Relaxed structures: Mo2SeTe3

A uniaxial stress strained Mo2SeTe3 along [0001]. Positive strain is tensile. The atoms and the rest of the lattice relaxed, so that the only stress is the imposed one.

Mo2SeTe3 (P3m1), -1.6% uniaxial strain along [0001], relaxed in rev-vdW-DF2 (VASP):
{"group": "P3m1", "cell": {"a": 3.48, "c": 13.572}, "sites": [["Mo", "1b", "1/3", "2/3", 0.2455], ["Mo", "1c", "2/3", "1/3", 0.7607], ["Se", "1b", "1/3", "2/3", 0.8785], ["Te", "1b", "1/3", "2/3", 0.6246], ["Te", "1c", "2/3", "1/3", 0.1103], ["Te", "1c", "2/3", "1/3", 0.3804]]}

Mo2SeTe3 (P3m1), -0.8% uniaxial strain along [0001], relaxed in rev-vdW-DF2 (VASP):
{"group": "P3m1", "cell": {"a": 3.478, "c": 13.683}, "sites": [["Mo", "1b", "1/3", "2/3", 0.2455], ["Mo", "1c", "2/3", "1/3", 0.7607], ["Se", "1b", "1/3", "2/3", 0.8777], ["Te", "1b", "1/3", "2/3", 0.6255], ["Te", "1c", "2/3", "1/3", 0.1112], ["Te", "1c", "2/3", "1/3", 0.3795]]}

Mo2SeTe3 (P3m1), +0.8% uniaxial strain along [0001], relaxed in rev-vdW-DF2 (VASP):
{"group": "P3m1", "cell": {"a": 3.474, "c": 13.903}, "sites": [["Mo", "1b", "1/3", "2/3", 0.2453], ["Mo", "1c", "2/3", "1/3", 0.7607], ["Se", "1b", "1/3", "2/3", 0.8762], ["Te", "1b", "1/3", "2/3", 0.6274], ["Te", "1c", "2/3", "1/3", 0.1128], ["Te", "1c", "2/3", "1/3", 0.3775]]}

Mo2SeTe3 (P3m1), +1.6% uniaxial strain along [0001], relaxed in rev-vdW-DF2 (VASP):
{"group": "P3m1", "cell": {"a": 3.472, "c": 14.014}, "sites": [["Mo", "1b", "1/3", "2/3", 0.2453], ["Mo", "1c", "2/3", "1/3", 0.7607], ["Se", "1b", "1/3", "2/3", 0.8754], ["Te", "1b", "1/3", "2/3", 0.6283], ["Te", "1c", "2/3", "1/3", 0.1137], ["Te", "1c", "2/3", "1/3", 0.3766]]}

Mo2SeTe3 (P3m1), +1.6% uniaxial strain along [0001], other dimensions held, relaxed in rev-vdW-DF2 (VASP):
{"group": "P3m1", "cell": {"a": 3.475, "c": 14.014}, "sites": [["Mo", "1b", "1/3", "2/3", 0.2453], ["Mo", "1c", "2/3", "1/3", 0.7607], ["Se", "1b", "1/3", "2/3", 0.8753], ["Te", "1b", "1/3", "2/3", 0.6284], ["Te", "1c", "2/3", "1/3", 0.1138], ["Te", "1c", "2/3", "1/3", 0.3765]]}
